Relaxed structures: SrCu2Sn2

In SrCu2Sn2, every Sr atom was replaced by Ca or Ba. Each began in the structure of SrCu2Sn2, and the atoms and the lattice relaxed within its symmetry.

SrCu2Sn2 (C2/m), relaxed in SG4 (VASP):
{"group": "C2/m", "cell": {"a": 11.105, "b": 4.281, "c": 4.829, "beta": 108.31}, "sites": [["Cu", "4i", 0.2405, 0.5, 0.1378], ["Sn", "4i", 0.1455, 0.5, 0.5715], ["Sr", "2a", 0, 0, 0]]}

SrCu2Sn2 (C2/m), relaxed in r2SCAN+SOC (our DFT code):
{"group": "C2/m", "cell": {"a": 11.263, "b": 4.322, "c": 4.83, "beta": 108.16}, "sites": [["Cu", "4i", 0.2417, 0.5, 0.1396], ["Sn", "4i", 0.1461, 0.5, 0.574], ["Sr", "2a", 0, 0, 0]]}

SrCu2Sn2 (C2/m), relaxed in HSEsol+SOC (our DFT code):
{"group": "C2/m", "cell": {"a": 11.088, "b": 4.266, "c": 4.838, "beta": 107.99}, "sites": [["Cu", "4i", 0.2386, 0.5, 0.1367], ["Sn", "4i", 0.1462, 0.5, 0.5729], ["Sr", "2a", 0, 0, 0]]}

SrCu2Sn2 (C2/m), relaxed in WC (SIESTA):
{"group": "C2/m", "cell": {"a": 11.155, "b": 4.291, "c": 4.849, "beta": 108.5}, "sites": [["Cu", "4i", 0.2409, 0.5, 0.1356], ["Sn", "4i", 0.1439, 0.5, 0.5681], ["Sr", "2a", 0, 0, 0]]}

CaCu2Sn2 (C2/m), relaxed in SG4 (VASP):
{"group": "C2/m", "cell": {"a": 10.81, "b": 4.186, "c": 4.812, "beta": 107.94}, "sites": [["Ca", "2a", 0, 0, 0], ["Cu", "4i", 0.2378, 0.5, 0.1325], ["Sn", "4i", 0.1436, 0.5, 0.5677]]}

CaCu2Sn2 (C2/m), relaxed in HSEsol+SOC (our DFT code):
{"group": "C2/m", "cell": {"a": 10.837, "b": 4.159, "c": 4.809, "beta": 107.32}, "sites": [["Ca", "2a", 0, 0, 0], ["Cu", "4i", 0.2355, 0.5, 0.1322], ["Sn", "4i", 0.1437, 0.5, 0.5703]]}

BaCu2Sn2 (C2/m), relaxed in PBEsol (our DFT code):
{"group": "C2/m", "cell": {"a": 11.549, "b": 4.354, "c": 4.85, "beta": 107.87}, "sites": [["Ba", "2a", 0, 0, 0], ["Cu", "4i", 0.2432, 0.5, 0.1395], ["Sn", "4i", 0.1517, 0.5, 0.5759]]}

BaCu2Sn2 (C2/m), relaxed in SG4 (VASP):
{"group": "C2/m", "cell": {"a": 11.484, "b": 4.357, "c": 4.861, "beta": 107.94}, "sites": [["Ba", "2a", 0, 0, 0], ["Cu", "4i", 0.2427, 0.5, 0.1396], ["Sn", "4i", 0.1508, 0.5, 0.5754]]}

BaCu2Sn2 (C2/m), relaxed in r2SCAN+SOC (our DFT code):
{"group": "C2/m", "cell": {"a": 11.928, "b": 4.36, "c": 4.896, "beta": 106.93}, "sites": [["Ba", "2a", 0, 0, 0], ["Cu", "4i", 0.2417, 0.5, 0.1343], ["Sn", "4i", 0.159, 0.5, 0.578]]}

BaCu2Sn2 (C2/m), relaxed in HSE06 (our DFT code):
{"group": "C2/m", "cell": {"a": 11.925, "b": 4.371, "c": 4.939, "beta": 106.43}, "sites": [["Ba", "2a", 0, 0, 0], ["Cu", "4i", 0.238, 0.5, 0.1305], ["Sn", "4i", 0.1588, 0.5, 0.575]]}

BaCu2Sn2 (C2/m), relaxed in HSEsol+SOC (our DFT code):
{"group": "C2/m", "cell": {"a": 11.695, "b": 4.316, "c": 4.878, "beta": 106.53}, "sites": [["Ba", "2a", 0, 0, 0], ["Cu", "4i", 0.2387, 0.5, 0.1321], ["Sn", "4i", 0.1571, 0.5, 0.5753]]}

BaCu2Sn2 (C2/m), relaxed in WC (SIESTA):
{"group": "C2/m", "cell": {"a": 11.531, "b": 4.384, "c": 4.873, "beta": 108.37}, "sites": [["Ba", "2a", 0, 0, 0], ["Cu", "4i", 0.2434, 0.5, 0.1401], ["Sn", "4i", 0.1481, 0.5, 0.5732]]}

CaCu2Sn2 (C2/m), held on the lattice of SrCu2Sn2, relaxed in r2SCAN (our DFT code):
{"group": "C2/m", "cell": {"a": 11.267, "b": 4.319, "c": 4.834, "beta": 108.13}, "sites": [["Ca", "2a", 0, 0, 0], ["Cu", "4i", 0.2414, 0.5, 0.1362], ["Sn", "4i", 0.1441, 0.5, 0.57]]}

CaCu2Sn2 (C2/m), held on the lattice of SrCu2Sn2, relaxed in PBEsol (our DFT code):
{"group": "C2/m", "cell": {"a": 11.118, "b": 4.279, "c": 4.813, "beta": 108.28}, "sites": [["Ca", "2a", 0, 0, 0], ["Cu", "4i", 0.2406, 0.5, 0.1347], ["Sn", "4i", 0.1439, 0.5, 0.5678]]}

CaCu2Sn2 (C2/m), held on the lattice of SrCu2Sn2, relaxed in SG4 (VASP):
{"group": "C2/m", "cell": {"a": 11.104, "b": 4.281, "c": 4.829, "beta": 108.31}, "sites": [["Ca", "2a", 0, 0, 0], ["Cu", "4i", 0.2399, 0.5, 0.1342], ["Sn", "4i", 0.1441, 0.5, 0.5678]]}

CaCu2Sn2 (C2/m), held on the lattice of SrCu2Sn2, relaxed in HSE06 (our DFT code):
{"group": "C2/m", "cell": {"a": 11.242, "b": 4.32, "c": 4.9, "beta": 107.92}, "sites": [["Ca", "2a", 0, 0, 0], ["Cu", "4i", 0.2369, 0.5, 0.1328], ["Sn", "4i", 0.1451, 0.5, 0.5701]]}

CaCu2Sn2 (C2/m), held on the lattice of SrCu2Sn2, relaxed in HSEsol+SOC (our DFT code):
{"group": "C2/m", "cell": {"a": 11.086, "b": 4.265, "c": 4.839, "beta": 107.96}, "sites": [["Ca", "2a", 0, 0, 0], ["Cu", "4i", 0.2373, 0.5, 0.1332], ["Sn", "4i", 0.1451, 0.5, 0.5703]]}
